Monoclinic Cs2RbKClF3 from first principles

This crystal was modelled from Cs2RbTlF4 (P2/m) by replacing Tl by K, then replacing 25% of the F by Cl in an ordered pattern.

How was it computed?
The geometry is from r2SCAN (our DFT code, 500 eV cutoff) under symmetry constraints. Single-point runs followed with the hybrid HSE06 (our DFT code). Values from PBEsol (our DFT code) follow a separate relaxation.

Computing times, on virtual CPUs of a shared AMD EPYC server
Method | k-points | One run
r2SCAN (our DFT code) | 4×7×4 | 83 s on 1 CPU
PBEsol (our DFT code) | 4×7×4 | 56 s on 1 CPU
DD-RSH-CAM (VASP) | 2×4×2 | not given
HSE06 (our DFT code) | 2×4×2 | 55 s on 1 CPU
HSE06+BSE (VASP) | 3×5×3 | not given
One run is the wall time to compute the 8-atom cell from scratch, at fixed geometry with those k-points, plus any analysis of its bands, orbitals and charges, which differs between methods. One run of DD-RSH-CAM (VASP) leaves out the run for its permittivity. The time of a method with +BSE in its name includes its semilocal bands and screening, but not the run whose gap it borrows.

What does the calculation predict?
Property | r2SCAN | HSE06 | PBEsol
Band gap (eV) | 5.82 | 6.58 | 5.05
Formation energy (eV/atom) | −2.655 | n/a | −2.454
Volume per atom (Å³) | 27.61 | n/a | 27.61
Mean static permittivity | n/a | n/a | 8.0
Bulk modulus (GPa) | n/a | n/a | 12

In r2SCAN the gap is direct; the valence edge is mainly Cl p. The hybrid DD-RSH-CAM in the program VASP disagrees on the band gap, giving 9.39 eV. Local-orbital PBEsol+D3(BJ) in the program SIESTA disagrees on the volume per atom, giving 25.64 Å³. Excitons were added by the Bethe-Salpeter equation (HSE06+BSE, in VASP), on PBEsol bands moved rigidly to the gap of HSE06. In tests, such excitons' binding energies lay up to 35% above those of published calculations. The ions are held still. In a polar crystal their screening weakens the real binding, at times severalfold if it is well under 1 eV. The equation's k-mesh and limited bands can put its refractive index 5% off, or 10% near the absorption edge. HSE06's gap is often 1 to 3 eV too narrow in a wide-gap crystal, and about 1 eV in a thin film, which puts the excitons too low by as much, and an index up to 15% too high. In HSE06+BSE, the lowest direct exciton's binding energy is 1.23 eV, the lowest bright exciton's energy is 5.35 eV and the mean refractive index at 589 nm is 1.64. The binding energy counts from the smallest direct gap, and that exciton is bright.

What is known of its stability?
At 0 K, r2SCAN finds a vibration that is very soft or unstable, though PBEsol finds no imaginary vibration at the zone centre. Its r2SCAN energy of mixing from Cs2RbKF4 and Cs2RbKCl4 in the P2/m structure is +50 meV/atom.

Where are the atoms?
The crystal is monoclinic, Pm (No. 6), with a = 7.353 Å, b = 4.266 Å, c = 7.408 Å, β = 108.1°. Its sites are Cl 1a (0.254, 0, 0.726); F 1a (0.748, 0, 0.279), 1b (0.240, 1/2, 0.245), 1b (0.737, 1/2, 0.717); Rb 1b (0.977, 1/2, 0.470); Cs 1a (0.985, 0, 0.012), 1b (0.520, 1/2, 0.041); K 1a (0.538, 0, 0.510).